Relaxed structures: AuGa3

The crystal structure of AuGa3 was changed from Amm2 to Fm-3m or I4/mmm. The composition was held, and the atoms and the lattice relaxed within each structure's symmetry.

AuGa3 (Amm2), unstable to distortion according to a learned potential, relaxed in PBEsol (Quantum ESPRESSO):
{"group": "Amm2", "cell": {"a": 5.971, "b": 2.862, "c": 8.214}, "sites": [["Au", "2a", 0, 0, 0.1362], ["Ga", "2b", 0.5, 0, 0.1347], ["Ga", "4c", 0.2442, 0, 0.8645]]}

AuGa3 (Fm-3m), unstable to distortion according to a learned potential, relaxed in PBEsol (Quantum ESPRESSO):
{"group": "Fm-3m", "cell": {"a": 6.537}, "sites": [["Au", "4a", 0, 0, 0], ["Ga", "4b", 0, 0, 0.5], ["Ga", "8c", 0.25, 0.25, 0.25]]}

AuGa3 (I4/mmm), unstable to distortion according to a learned potential, relaxed in PBEsol (Quantum ESPRESSO):
{"group": "I4/mmm", "cell": {"a": 4.177, "c": 7.9}, "sites": [["Au", "2a", 0, 0, 0], ["Ga", "2b", 0, 0, 0.5], ["Ga", "4d", 0, 0.5, 0.25]]}
